Cu4SnSiO8 (F-43m)

Cu4SnSiO8 was derived from Mg4SnSiO8 (F-43m; itself made from Mg2SiO4 by substitution) by replacing Mg by Cu.

VASP relaxed the cell in PBE, with PBE PAW potentials (O, Si, Cu, Sn_d), a 520 eV cutoff, Gaussian smearing of 0.1 eV. A copy was also relaxed with the machine-learned potential SevenNet-l3i5.

Computing times, on virtual CPUs of a shared server
Method | k-points | One run
PBE (VASP) | 6×6×6 | 4.7 min on 1 CPU
SevenNet-l3i5 | n/a | 1.2 s on 1 CPU
One run is the wall time to compute the 14-atom cell from scratch, at fixed geometry with those k-points, plus any analysis of its bands, orbitals and charges, which differs between methods.

A machine-learned potential finds that this structure, once disturbed, distorts and gains at least 82 meV per atom. The density of states is a broadened average over interpolated bands, and can be 20% or more from the value at the Fermi level itself. PBE often misses the gap of magnetic compounds like this one. Bulk Cu4SnSiO8 was computed with parallel spins. At its relaxed geometry under PBE, one antiparallel start ends about 45 meV per magnetic atom higher, and no other order was tried.

The crystal is cubic (F-43m). Its primitive cell in extended XYZ format, in Å:
14
Lattice="2.9944 2.9944 4.2347 2.9944 -2.9944 4.2347 5.9888 0 0" pbc="T T T"
O 8.983 1.616 5.209
O 7.367 0 7.495
O 10.599 0 7.495
O 8.983 -1.616 5.209
O 5.989 -1.365 5.2
O 7.354 0 3.27
O 4.624 0 3.27
O 5.989 1.365 5.2
Cu 5.989 1.532 3.151
Cu 4.456 0 5.318
Cu 7.521 0 5.318
Cu 5.989 -1.532 3.151
Si 0 0 0
Sn 2.994 0 2.117

Formation energy (eV/atom): PBE gives −1.059, SevenNet-l3i5 gives −1.059
Spin moment per atom (μB): PBE gives 0.29
Volume per atom (Å³): PBE gives 10.85, SevenNet-l3i5 gives 10.72
Density of states within 0.4 eV of E_F (states/eV per atom): PBE gives 0.58

It has no band gap in PBE, and the states at the Fermi level are mainly Cu d and O p.

At 0 K, SevenNet-l3i5 finds it unstable against strain.